Tetragonal Ba2SrMg from first principles

This crystal was modelled from Ba2SrZn (P4/mmm) by replacing Zn by Mg.

The geometry is from r2SCAN (our DFT code, 500 eV cutoff) under symmetry constraints. Values from PBEsol (our DFT code) follow a separate relaxation.

Computing times, on virtual CPUs of a shared AMD EPYC server
Method | k-points | One run
r2SCAN (our DFT code) | 9×9×4 | 28 s on 1 CPU
PBEsol (our DFT code) | 9×9×4 | 18 s on 1 CPU
r2SCAN+D3(BJ) (GPAW) | 9×9×4 | not given
rMS-RPBEl (VASP) | 9×9×4 | not given
HSE06 (our DFT code) | 7×7×3 | 42 s on 2 CPUs
HSE12s (our DFT code) | 7×7×3 | 44 s on 2 CPUs
One run is the wall time to compute the 4-atom cell from scratch, at fixed geometry with those k-points, plus any analysis of its bands, orbitals and charges, which differs between methods.

The plasma energy is the unscreened one, from the bands' slopes on the Fermi surface, which was sampled on a fine grid of its own, and not on the k-mesh. It is not the plasmon's energy, which is shifted by transitions between bands. Among metals that have been measured, Drude fits to optical data mostly come within 10% of such values for simple and noble metals. They are up to about 40% lower for transition metals and their compounds, and lower still for strongly correlated ones. The mean over directions is a root mean square. The resistivity is only the part that phonons cause in a perfect, ordered crystal, by the Boltzmann equation with harmonic phonons and no thermal expansion. In tests, half of 74 compounds measured 1.1 to 2 times r2SCAN's value, or 1.2 to 2.1 times PBEsol's, in part from their defects. A quarter measured more, carbides often several times as much, and a few about a third less than was computed. The mean over directions is the inverse of the mean conductivity, and is near a polycrystal's value.

The crystal is tetragonal (P4/mmm). Its primitive cell in POSCAR format:
Ba2SrMg
1.0
4.4122 0 0
0 4.4122 0
0 0 10.7513
Mg Sr Ba
1 1 2
Direct
0.5 0.5 0.5
0.5 0.5 0
0 0 0.3039
0 0 0.6961

Property | Method and value
Formation energy (eV/atom) | r2SCAN gives −0.029, PBEsol gives −0.030
Volume per atom (Å³) | r2SCAN gives 52.32, PBEsol gives 47.83
Resistivity from phonons at 300 K (mean over directions), in μΩ cm | r2SCAN gives 59.2, PBEsol gives 66.0
Drude plasma energy (mean over directions), in eV | r2SCAN gives 2.55, PBEsol gives 2.42

It has no band gap in r2SCAN. It has none in HSE06 or HSE12s either.

At 0 K, r2SCAN finds no imaginary vibration in a supercell of 72 atoms.